Relaxed structures: InGa7P8

Biaxial strain was applied to InGa7P8 in the (0001) plane. Positive strain is tensile. The atoms and the rest of the lattice relaxed, so that the only stress is the imposed one.

InGa7P8 (P3m1), +1% biaxial strain in the (0001) plane, relaxed in LDA (VASP):
{"group": "P3m1", "cell": {"a": 3.876, "c": 25.283}, "sites": [["Ga", "1a", 0, 0, 0.5038], ["Ga", "1a", 0, 0, 0.7501], ["Ga", "1a", 0, 0, 0.9963], ["Ga", "1c", "2/3", "1/3", 0.1194], ["Ga", "1c", "2/3", "1/3", 0.3809], ["Ga", "1c", "2/3", "1/3", 0.627], ["Ga", "1c", "2/3", "1/3", 0.8732], ["In", "1a", 0, 0, 0.249], ["P", "1a", 0, 0, 0.1495], ["P", "1a", 0, 0, 0.4109], ["P", "1a", 0, 0, 0.6572], ["P", "1a", 0, 0, 0.9034], ["P", "1c", "2/3", "1/3", 0.0265], ["P", "1c", "2/3", "1/3", 0.2887], ["P", "1c", "2/3", "1/3", 0.5341], ["P", "1c", "2/3", "1/3", 0.7803]]}

InGa7P8 (P3m1), +2% biaxial strain in the (0001) plane, relaxed in LDA (VASP):
{"group": "P3m1", "cell": {"a": 3.914, "c": 25.19}, "sites": [["Ga", "1a", 0, 0, 0.5039], ["Ga", "1a", 0, 0, 0.7503], ["Ga", "1a", 0, 0, 0.9966], ["Ga", "1c", "2/3", "1/3", 0.1197], ["Ga", "1c", "2/3", "1/3", 0.381], ["Ga", "1c", "2/3", "1/3", 0.6271], ["Ga", "1c", "2/3", "1/3", 0.8734], ["In", "1a", 0, 0, 0.2495], ["P", "1a", 0, 0, 0.1494], ["P", "1a", 0, 0, 0.4106], ["P", "1a", 0, 0, 0.6569], ["P", "1a", 0, 0, 0.9032], ["P", "1c", "2/3", "1/3", 0.0263], ["P", "1c", "2/3", "1/3", 0.2883], ["P", "1c", "2/3", "1/3", 0.5338], ["P", "1c", "2/3", "1/3", 0.7801]]}

InGa7P8 (P3m1), +3% biaxial strain in the (0001) plane, relaxed in LDA (VASP):
{"group": "P3m1", "cell": {"a": 3.953, "c": 25.1}, "sites": [["Ga", "1a", 0, 0, 0.504], ["Ga", "1a", 0, 0, 0.7504], ["Ga", "1a", 0, 0, 0.9968], ["Ga", "1c", "2/3", "1/3", 0.1201], ["Ga", "1c", "2/3", "1/3", 0.3811], ["Ga", "1c", "2/3", "1/3", 0.6273], ["Ga", "1c", "2/3", "1/3", 0.8736], ["In", "1a", 0, 0, 0.2499], ["P", "1a", 0, 0, 0.1493], ["P", "1a", 0, 0, 0.4103], ["P", "1a", 0, 0, 0.6567], ["P", "1a", 0, 0, 0.9031], ["P", "1c", "2/3", "1/3", 0.0262], ["P", "1c", "2/3", "1/3", 0.2879], ["P", "1c", "2/3", "1/3", 0.5335], ["P", "1c", "2/3", "1/3", 0.7799]]}

InGa7P8 (P3m1), +3% biaxial strain in the (0001) plane, other dimensions held, relaxed in LDA (VASP):
{"group": "P3m1", "cell": {"a": 3.953, "c": 25.383}, "sites": [["Ga", "1a", 0, 0, 0.5039], ["Ga", "1a", 0, 0, 0.7502], ["Ga", "1a", 0, 0, 0.9966], ["Ga", "1c", "2/3", "1/3", 0.1198], ["Ga", "1c", "2/3", "1/3", 0.3809], ["Ga", "1c", "2/3", "1/3", 0.6271], ["Ga", "1c", "2/3", "1/3", 0.8734], ["In", "1a", 0, 0, 0.2497], ["P", "1a", 0, 0, 0.1495], ["P", "1a", 0, 0, 0.4105], ["P", "1a", 0, 0, 0.6569], ["P", "1a", 0, 0, 0.9032], ["P", "1c", "2/3", "1/3", 0.0264], ["P", "1c", "2/3", "1/3", 0.2881], ["P", "1c", "2/3", "1/3", 0.5337], ["P", "1c", "2/3", "1/3", 0.7801]]}
